Tetragonal Ta2NbW5 from first principles

The starting structure is a calculated one from the Alexandria database (agm005964599).

How was it computed?
r2SCAN: meta-GGA DFT (our DFT code), gave the structure
PBEsol: plane-wave DFT (our DFT code), relaxed for itself
PET-MAD-S 1.6: machine-learned potential, relaxed for itself

Computing times, on virtual CPUs of a shared AMD EPYC server
Method | k-points | One run
r2SCAN (our DFT code) | 8×8×8 | 45 s on 1 CPU
r2SCAN (VASP) | 8×8×8 | not given
PBEsol (our DFT code) | 8×8×8 | 39 s on 1 CPU
r2SCAN+SOC (our DFT code) | 8×8×8 | 1.8 min on 2 CPUs
HSE06 (our DFT code) | 8×8×8 | 75 s on 8 CPUs
HSE12s (our DFT code) | 8×8×8 | 56 s on 8 CPUs
PET-MAD-S 1.6 | n/a | under 1 s on 1 CPU
One run is the wall time to compute the 8-atom cell from scratch, at fixed geometry with those k-points, plus any analysis of its bands, orbitals and charges, which differs between methods.

The density of states is a broadened average over interpolated bands, and can be 20% or more from the value at the Fermi level itself.

Where are the atoms?
The crystal is tetragonal (I4/mmm). Its primitive cell in fractional coordinates:
a, b, c = 4.539, 4.539, 7.181 Å; α, β, γ = 108.42°, 108.42°, 90°
Nb 0 0 0
Ta 0.7502 0.7502 0.5004
Ta 0.2498 0.2498 0.4996
W 0.5 0.5 0
W 0.8767 0.3767 0.7534
W 0.1233 0.6233 0.2466
W 0.3767 0.8767 0.7534
W 0.6233 0.1233 0.2466

What does the calculation predict?
Formation energy (eV/atom): r2SCAN gives −0.092, PBEsol gives −0.095, PET-MAD-S 1.6 gives −0.066
Volume per atom (Å³): r2SCAN gives 16.54, PBEsol gives 16.28, PET-MAD-S 1.6 gives 16.65
Bulk modulus (GPa): PBEsol gives 277, PET-MAD-S 1.6 gives 191
Density of states at E_F (states/eV per atom): r2SCAN gives 0.43, PBEsol gives 0.43
Shear modulus (GPa): PBEsol gives 118, PET-MAD-S 1.6 gives 84
Debye temperature from elasticity (K): PBEsol gives 341, PET-MAD-S 1.6 gives 288
Highest phonon at Γ (cm⁻¹): PBEsol gives 258, PET-MAD-S 1.6 gives 217

It has no band gap in r2SCAN. It has none in HSE06 or HSE12s either.

What is known of its stability?
At 0 K, PBEsol finds no imaginary vibration at the zone centre.